Crystal record: CoCu4In (Cmc21)

The starting structure is that of MnCu4In (Cmc21), with Mn replaced by Co.

VASP relaxed the atoms and the lattice in PBE, with PBE PAW potentials (Co, Cu, In_d), a 520 eV cutoff, Gaussian smearing of 0.1 eV and 6×4×3 k-points along the computed cell's own vectors. The spins are collinear and spin–orbit coupling is left out, so no moment has an orbital part. An atom's moment is the part within a sphere round it, so the atoms' moments needn't add up to the cell's. In a test, such moments on V to Ni lay typically 0.2 to 0.4 μB from measured ordered moments. In a test, a search of spin orders like the one below ended with antiparallel spins for three in four known antiferromagnets, and with parallel ones for seven in eight ferromagnets.

Computing times, on virtual CPUs of a shared server
Method | k-points | Work | Runs | Total CPU time
PBE (VASP) | 6×4×3 | 1 cell of 24 atoms, relaxed | 8 | 6.9 h
A total includes any relaxation, mostly from another method's geometry, and further runs for band edges, spin states, other properties or references, whose cells and meshes can differ.

The relaxed crystal lies within 0.1 Å of the higher symmetry P63mc. In a test of crystals so near a higher symmetry, about one in twenty had stopped over 1 meV per atom short of its minimum. The PBE formation energy is against the pure elements, each relaxed by the same method, and has no fitted corrections. In a test on known compounds, such values lay typically 0.05 eV per atom from measured enthalpies, and over 0.18 in one case of ten.

Net spin moment of the 24-atom cell: PBE gives 0.00 μB
Formation energy: PBE gives 0.169 eV/atom
Volume: PBE gives 13.56 Å³ per atom

In PBE the state given has antiparallel spins that cancel, and no gap or one of under 0.1 eV. Its spins started with sizes of 2.5 μB on Co. The cell was doubled to hold this order. The crystal was first relaxed from a start with parallel spins, and two other patterns of signs were then tried at that geometry. The lower lay 24 meV per atom of Co below the first state, so it was relaxed in its turn and is the one given. The first had parallel spins, with a net moment of 5.38 μB for this cell. An order that wasn't tried may lie lower. The relaxation kept the symmetry of the atoms and their starting spins. Any distortions of under 0.02 Å were then averaged out.

As the formation energy is positive, the crystal is unstable against its elements in this method.

The crystal is orthorhombic (Cmc21). Its 24-atom cell in fractional coordinates:
a, b, c = 4.871, 7.857, 8.501 Å; α, β, γ = 90°, 90°, 90°
Co 0 0.4372 0.6634
Co 0.5 0.9372 0.8366
Co 0.5 0.4372 0.1634
Co 0 0.9372 0.3366
Cu 0.255 0.2498 0.9152
Cu 0.5 0.2482 0.6701
Cu 0.745 0.2498 0.9152
Cu 0.245 0.7498 0.5848
Cu 0 0.7482 0.8299
Cu 0.755 0.7498 0.5848
Cu 0.5 0.4977 0.5016
Cu 0 0.9977 0.9984
Cu 0.755 0.2498 0.4152
Cu 0 0.2482 0.1701
Cu 0.245 0.2498 0.4152
Cu 0.745 0.7498 0.0848
Cu 0.5 0.7482 0.3299
Cu 0.255 0.7498 0.0848
Cu 0 0.4977 0.0016
Cu 0.5 0.9977 0.4984
In 0 0.0635 0.6673
In 0.5 0.5635 0.8327
In 0.5 0.0635 0.1673
In 0 0.5635 0.3327

Spin moments in μB, in the same order of atoms:
PBE: 1.47 −1.47 −1.47 1.47 0.00 0.00 0.00 0.00 0.00 0.00 0.00 0.00 0.00 0.00 0.00 0.00 0.00 0.00 0.00 0.00 0.00 0.00 0.00 0.00